Relaxed structures: LiTiO2

Films of LiTiO2 with (110) faces were cut to different thicknesses. Each has the bulk's composition, and bare surfaces. Indices refer to the conventional cell of the ordered crystal (P4/mmm). On the cubic axes of the simpler crystal in which Li and Ti aren't told apart, (110) is of the type {100}. The in-plane lattice was held at the bulk's, and all atoms relaxed.

LiTiO2 (P4/mmm), relaxed in PBE (VASP):
{"group": "P4/mmm", "cell": {"a": 2.969, "c": 3.978}, "sites": [["Li", "1b", 0, 0, 0.5], ["O", "1a", 0, 0, 0], ["O", "1d", 0.5, 0.5, 0.5], ["Ti", "1c", 0.5, 0.5, 0]]}

The (110) surface of LiTiO2 (P4/mmm), 4.2 Å film, relaxed in PBE (VASP):
8
Lattice="3.978 0 0 0 4.1995 0 0 0 15.0997" pbc="T T F"
O 1.989 0 6.401
Li 1.989 2.1 6.393
O 0 2.1 6.474
Ti 0 0 6.647
Ti 0 2.1 8.453
O 0 0 8.626
Li 1.989 0 8.707
O 1.989 2.1 8.699

The (110) surface of LiTiO2 (P4/mmm), 6.3 Å film, relaxed in PBE (VASP):
12
Lattice="3.978 0 0 0 4.1995 0 0 0 17.1995" pbc="T T F"
O 1.989 0 6.467
O 0 2.1 6.473
Li 1.989 2.1 6.496
Ti 0 0 6.63
O 0 0 8.6
Li 1.989 0 8.6
Ti 0 2.1 8.6
O 1.989 2.1 8.6
Ti 0 0 10.57
O 1.989 0 10.732
O 0 2.1 10.726
Li 1.989 2.1 10.703

The (110) surface of LiTiO2 (P4/mmm), 8.4 Å film, relaxed in PBE (VASP):
16
Lattice="3.978 0 0 0 4.1995 0 0 0 19.2992" pbc="T T F"
O 1.989 0 6.396
O 0 2.1 6.431
Li 1.989 2.1 6.411
Ti 0 0 6.613
Ti 0 2.1 8.47
O 0 0 8.615
O 1.989 2.1 8.555
Li 1.989 0 8.679
Li 1.989 2.1 10.62
O 1.989 0 10.745
O 0 2.1 10.684
Ti 0 0 10.83
Ti 0 2.1 12.687
O 0 0 12.868
Li 1.989 0 12.888
O 1.989 2.1 12.903

The (110) surface of LiTiO2 (P4/mmm), 10.5 Å film, relaxed in PBE (VASP):
20
Lattice="3.978 0 0 0 4.1995 0 0 0 21.399" pbc="T T F"
O 1.989 0 6.441
O 0 2.1 6.468
Li 1.989 2.1 6.468
Ti 0 0 6.633
Ti 0 2.1 8.54
O 0 0 8.614
Li 1.989 0 8.649
O 1.989 2.1 8.582
Ti 0 0 10.699
O 1.989 0 10.699
O 0 2.1 10.699
Li 1.989 2.1 10.699
Li 1.989 0 12.75
O 0 0 12.785
O 1.989 2.1 12.817
Ti 0 2.1 12.859
Ti 0 0 14.766
O 0 2.1 14.931
Li 1.989 2.1 14.931
O 1.989 0 14.958
